Relaxed structures: Mg2ZrFeRh4

In Mg2ZrFeRh4, a fraction x of the Zr atoms was replaced by Hf. Every composition used one cell of 16 atoms with 2 of these sites, and the atoms and the lattice relaxed.

Mg2ZrFeRh4 (P4/mmm), spin-polarized, relaxed in PBEsol (GPAW):
{"group": "P4/mmm", "cell": {"a": 4.363, "c": 6.215}, "sites": [["Fe", "1c", 0.5, 0.5, 0], ["Mg", "1a", 0, 0, 0], ["Mg", "1d", 0.5, 0.5, 0.5], ["Rh", "4i", 0, 0.5, 0.238], ["Zr", "1b", 0, 0, 0.5]]}

Mg2HfFeRh4 (P4/mmm), spin-polarized, relaxed in PBEsol (GPAW):
{"group": "P4/mmm", "cell": {"a": 4.358, "c": 6.198}, "sites": [["Fe", "1c", 0.5, 0.5, 0], ["Hf", "1b", 0, 0, 0.5], ["Mg", "1a", 0, 0, 0], ["Mg", "1d", 0.5, 0.5, 0.5], ["Rh", "4i", 0, 0.5, 0.2395]]}
